Relaxed structures: HgZnSSe

A uniaxial stress strained HgZnSSe along [0001]. Positive strain is tensile. Indices refer to the conventional cell of the ordered crystal (R3m). The atoms and the rest of the lattice relaxed, so that the only stress is the imposed one.

HgZnSSe (R3m), -1% uniaxial strain along [0001], relaxed in PBEsol (VASP):
{"group": "R3m", "cell": {"a": 4.084, "c": 19.753}, "sites": [["Hg", "3a", 0, 0, 0.4983], ["S", "3a", 0, 0, 0.1185], ["Se", "3a", 0, 0, 0.6312], ["Zn", "3a", 0, 0, 0.002]]}

HgZnSSe (R3m), +1% uniaxial strain along [0001], relaxed in PBEsol (VASP):
{"group": "R3m", "cell": {"a": 4.059, "c": 20.152}, "sites": [["Hg", "3a", 0, 0, 0.5006], ["S", "3a", 0, 0, 0.8825], ["Se", "3a", 0, 0, 0.3698], ["Zn", "3a", 0, 0, 0.9972]]}

HgZnSSe (R3m), +2% uniaxial strain along [0001], relaxed in PBEsol (VASP):
{"group": "R3m", "cell": {"a": 4.047, "c": 20.352}, "sites": [["Hg", "3a", 0, 0, 0.5001], ["S", "3a", 0, 0, 0.8829], ["Se", "3a", 0, 0, 0.3702], ["Zn", "3a", 0, 0, 0.9968]]}

HgZnSSe (R3m), +2% uniaxial strain along [0001], other dimensions held, relaxed in PBEsol (VASP):
{"group": "R3m", "cell": {"a": 4.072, "c": 20.352}, "sites": [["Hg", "3a", 0, 0, 0.5004], ["S", "3a", 0, 0, 0.8826], ["Se", "3a", 0, 0, 0.37], ["Zn", "3a", 0, 0, 0.9969]]}
